Relaxed structures: MoRu2

The amount of Mn in MoRu2 was varied, by putting it in place of one Mo atom (site 2 of 4) in cells of 36 and 12 atoms. In each cell the atoms and the lattice relaxed.

MoRu2 (P3m1), relaxed in PBEsol (VASP):
{"group": "P3m1", "cell": {"a": 2.728, "c": 26.046}, "sites": [["Mo", "1b", "1/3", "2/3", 0.2088], ["Mo", "1c", "2/3", "1/3", 0.4585], ["Mo", "1c", "2/3", "1/3", 0.79], ["Mo", "1c", "2/3", "1/3", 0.9595], ["Ru", "1b", "1/3", "2/3", 0.0429], ["Ru", "1b", "1/3", "2/3", 0.3749], ["Ru", "1b", "1/3", "2/3", 0.5436], ["Ru", "1b", "1/3", "2/3", 0.7052], ["Ru", "1b", "1/3", "2/3", 0.8742], ["Ru", "1c", "2/3", "1/3", 0.1251], ["Ru", "1c", "2/3", "1/3", 0.293], ["Ru", "1c", "2/3", "1/3", 0.6243]]}

Mn substituting for Mo (site 2 of 4) in MoRu2 (P3m1), 8.33% Mn, relaxed in PBEsol (VASP):
{"group": "P31m", "cell": {"a": 4.712, "c": 25.945}, "sites": [["Mn", "1a", 0, 0, 0.541], ["Mo", "1a", 0, 0, 0.0407], ["Mo", "1a", 0, 0, 0.2107], ["Mo", "2b", "1/3", "2/3", 0.0405], ["Mo", "2b", "1/3", "2/3", 0.2111], ["Mo", "2b", "1/3", "2/3", 0.5415], ["Mo", "3c", 0, 0.334, 0.7899], ["Ru", "1a", 0, 0, 0.3766], ["Ru", "1a", 0, 0, 0.7065], ["Ru", "1a", 0, 0, 0.8737], ["Ru", "2b", "1/3", "2/3", 0.3782], ["Ru", "2b", "1/3", "2/3", 0.7041], ["Ru", "2b", "1/3", "2/3", 0.8742], ["Ru", "3c", 0, 0.3269, 0.6226], ["Ru", "3c", 0, 0.3277, 0.459], ["Ru", "3c", 0, 0.3331, 0.9567], ["Ru", "3c", 0, 0.3335, 0.2962], ["Ru", "3c", 0, 0.3337, 0.1263]]}

Mn substituting for Mo (site 2 of 4) in MoRu2 (P3m1), 25% Mn, relaxed in PBEsol (VASP):
12
Lattice="2.7085 0 0 -1.3543 2.3457 0 0 0 25.7011" pbc="T T T"
Ru 0 1.564 1.144
Ru 1.354 0.782 3.287
Mo 0 1.564 5.481
Ru 1.354 0.782 7.694
Ru 0 1.564 9.833
Mn 1.354 0.782 11.79
Ru 0 1.564 13.765
Ru 1.354 0.782 15.889
Ru 0 1.564 18.007
Mo 1.354 0.782 20.226
Ru 0 1.564 22.431
Mo 1.354 0.782 24.659
